Relaxed structures: B5P2As2Sb

One point defect at a time was put into B5P2As2Sb: As vacancy (site 1 of 2); As vacancy (site 2 of 2); H interstitial. The perfect cell has 30 atoms. Its lattice was held, and the atoms relaxed.

A neutral As vacancy (site 1 of 2) in B5P2As2Sb (R3m), 30-atom cell, spin-polarized, relaxed in r2SCAN (VASP):
29
Lattice="5.0781 -2.9318 0 0 -5.8636 0 0 1.9545 -13.8371" pbc="T T T"
P 0 -3.909 -11.899
P 3.385 -3.909 -11.895
P 1.692 -0.978 -11.899
B 1.699 -4.89 -11.29
B 5.072 -4.89 -11.29
B 3.385 -1.947 -11.29
Sb 1.724 -4.905 -8.965
Sb 5.047 -4.905 -8.965
Sb 3.385 -1.919 -8.965
B 1.693 -2.933 -8.147
B 0 -0.001 -8.147
B 3.385 -5.864 -7.991
As 1.692 -2.932 -6.139
As 0.001 0 -6.139
B 0.144 -3.993 -5.376
B 3.385 -3.737 -5.374
B 1.549 -1.061 -5.376
P 5.066 -6.834 -3.47
P 3.385 -3.924 -3.468
P 1.705 -0.97 -3.47
B 1.694 -4.887 -2.833
B 5.077 -4.887 -2.833
B 3.385 -1.952 -2.832
As 1.694 -4.887 -0.737
As 5.077 -4.887 -0.737
As 3.385 -1.953 -0.735
B 3.385 -5.862 -0.023
B 1.691 -2.933 -0.029
B 0.001 -0.001 -0.029

A neutral As vacancy (site 1 of 2) in B5P2As2Sb (R3m), 30-atom cell, spin-polarized, relaxed in PBEsol (Quantum ESPRESSO):
29
Lattice="5.0628 -2.923 0 0 -5.8461 0 0 1.9487 -13.792" pbc="T T T"
P 0.002 -3.898 -11.85
P 3.375 -3.895 -11.846
P 1.686 -0.975 -11.85
B 1.699 -4.879 -11.246
B 5.051 -4.879 -11.246
B 3.375 -1.935 -11.245
Sb 1.747 -4.907 -8.927
Sb 5.003 -4.907 -8.927
Sb 3.375 -1.88 -8.927
B 1.688 -2.924 -8.138
B 0 -0.001 -8.138
B 3.375 -5.847 -7.801
As 1.687 -2.923 -6.131
As 0 0 -6.131
B 0.1 -3.956 -5.39
B 3.375 -3.782 -5.389
B 1.588 -1.033 -5.39
P 5.045 -6.81 -3.472
P 3.375 -3.917 -3.472
P 1.706 -0.964 -3.472
B 1.688 -4.872 -2.839
B 5.062 -4.872 -2.839
B 3.375 -1.947 -2.837
As 1.688 -4.871 -0.739
As 0 -1.948 -0.739
As 3.375 -1.948 -0.733
B 3.375 -5.842 -0.021
B 1.684 -2.924 -0.024
B 0.003 -0.001 -0.024

A neutral As vacancy (site 2 of 2) in B5P2As2Sb (R3m), 30-atom cell, spin-polarized, relaxed in r2SCAN (VASP):
29
Lattice="5.0781 -2.9318 0 0 -5.8636 0 0 1.9545 -13.8371" pbc="T T T"
B 3.518 -3.985 -13.835
B 4.946 -1.054 -13.835
B 1.693 -0.827 -13.835
P 0.014 -3.902 -11.935
P 3.371 -3.902 -11.935
P 1.693 -0.996 -11.935
B 1.693 -4.885 -11.313
B 0.002 -1.957 -11.311
B 3.383 -1.957 -11.311
Sb 1.693 -4.884 -9.007
Sb 0.003 -1.956 -9.007
Sb 3.383 -1.956 -9.007
B 3.386 -5.864 -8.116
B 1.693 -2.931 -8.106
B 0 0 -8.116
As 3.384 -5.862 -6.075
As 1.693 -2.933 -6.068
As 0.001 0.002 -6.075
B 0.002 -3.91 -5.369
B 3.384 -3.91 -5.369
B 1.693 -0.973 -5.369
P 0.013 -3.916 -3.401
P 3.372 -3.916 -3.401
P 1.693 -0.959 -3.401
B 1.693 -4.885 -2.94
B 0 -1.954 -2.814
B 3.385 -1.954 -2.814
As 0 -1.955 -0.752
As 3.385 -1.955 -0.752

A neutral As vacancy (site 2 of 2) in B5P2As2Sb (R3m), 30-atom cell, spin-polarized, relaxed in PBEsol (Quantum ESPRESSO):
29
Lattice="5.0628 -2.923 0 0 -5.8461 0 0 1.9487 -13.792" pbc="T T T"
P 0.017 -3.889 -11.893
P 3.359 -3.889 -11.893
P 1.688 -0.995 -11.894
B 1.688 -4.872 -11.276
B 0.001 -1.95 -11.275
B 3.374 -1.95 -11.275
Sb 1.688 -4.869 -8.988
Sb 0.003 -1.95 -8.989
Sb 3.373 -1.95 -8.989
B 3.376 -5.846 -8.093
B 1.688 -2.922 -8.083
B 0 0 -8.093
As 3.374 -5.844 -6.052
As 0.001 0.002 -6.052
As 1.688 -2.923 -6.043
B 0.003 -3.899 -5.346
B 3.373 -3.899 -5.346
B 1.688 -0.969 -5.346
P 0.012 -3.903 -3.383
P 3.364 -3.903 -3.383
P 1.688 -0.958 -3.382
B 1.688 -4.87 -2.918
B 0 -1.948 -2.809
B 3.375 -1.948 -2.809
As 0 -1.95 -0.75
As 3.375 -1.95 -0.75
B 3.481 -5.909 -0.004
B 4.957 -2.986 -0.004
B 1.688 -2.803 -0.005

A neutral H interstitial in B5P2As2Sb (R3m), 30-atom cell, relaxed in r2SCAN (VASP):
31
Lattice="5.0781 -2.9318 -0.0001 0 -5.8636 0 0.0002 1.9545 -13.8371" pbc="T T T"
P 2.092 -0.73 -12.034
P 5.041 -6.886 -11.913
P 3.313 -3.893 -11.913
H 0.7 -1.534 -11.565
B 1.692 -4.807 -11.318
B 3.439 -1.969 -11.32
B 4.729 -5.071 -11.218
Sb 1.657 -4.897 -9.021
Sb 5.002 -4.913 -8.989
Sb 3.344 -1.954 -9.024
B 3.329 -5.88 -8.083
B 1.654 -2.938 -8.135
B 5.036 -2.938 -8.134
As 3.358 -5.863 -6.067
As 1.678 -2.922 -6.096
As 5.061 -2.925 -6.094
B 5.071 -6.83 -5.393
B 3.372 -3.901 -5.386
B 1.672 -0.97 -5.377
P 0.013 -3.886 -3.446
P 3.393 -3.887 -3.435
P 1.695 -0.958 -3.431
B 1.7 -4.861 -2.811
B 0.009 -1.936 -2.809
B 3.409 -1.924 -2.848
As 3.433 -1.91 -0.785
As 1.717 -4.85 -0.721
As 0.027 -1.927 -0.72
B 1.763 -2.874 -0.076
B 0.015 -5.833 -0.031
B 3.404 -5.841 -0.03

A neutral H interstitial in B5P2As2Sb (R3m), 30-atom cell, relaxed in PBEsol (Quantum ESPRESSO):
31
Lattice="5.0628 -2.923 -0.0001 0 -5.8461 0 0.0002 1.9487 -13.792" pbc="T T T"
P 2.101 -0.719 -11.994
P 5.027 -6.869 -11.871
P 3.3 -3.88 -11.87
H 0.701 -1.527 -11.536
B 1.681 -4.792 -11.276
B 3.427 -1.968 -11.278
B 4.71 -5.059 -11.181
Sb 1.652 -4.882 -9.001
Sb 4.988 -4.898 -8.97
Sb 3.334 -1.949 -9.004
B 3.318 -5.863 -8.063
B 1.648 -2.929 -8.114
B 5.021 -2.93 -8.112
As 1.674 -2.913 -6.075
As 5.047 -2.916 -6.073
As 3.348 -5.845 -6.046
B 5.056 -6.809 -5.374
B 3.362 -3.889 -5.366
B 1.666 -0.967 -5.356
P 0.014 -3.874 -3.431
P 3.383 -3.875 -3.419
P 1.69 -0.954 -3.414
B 1.695 -4.847 -2.803
B 0.009 -1.93 -2.801
B 3.399 -1.918 -2.843
As 3.424 -1.904 -0.78
As 1.71 -4.836 -0.716
As 0.026 -1.922 -0.715
B 1.755 -2.867 -0.074
B 0.014 -5.817 -0.028
B 3.392 -5.823 -0.027
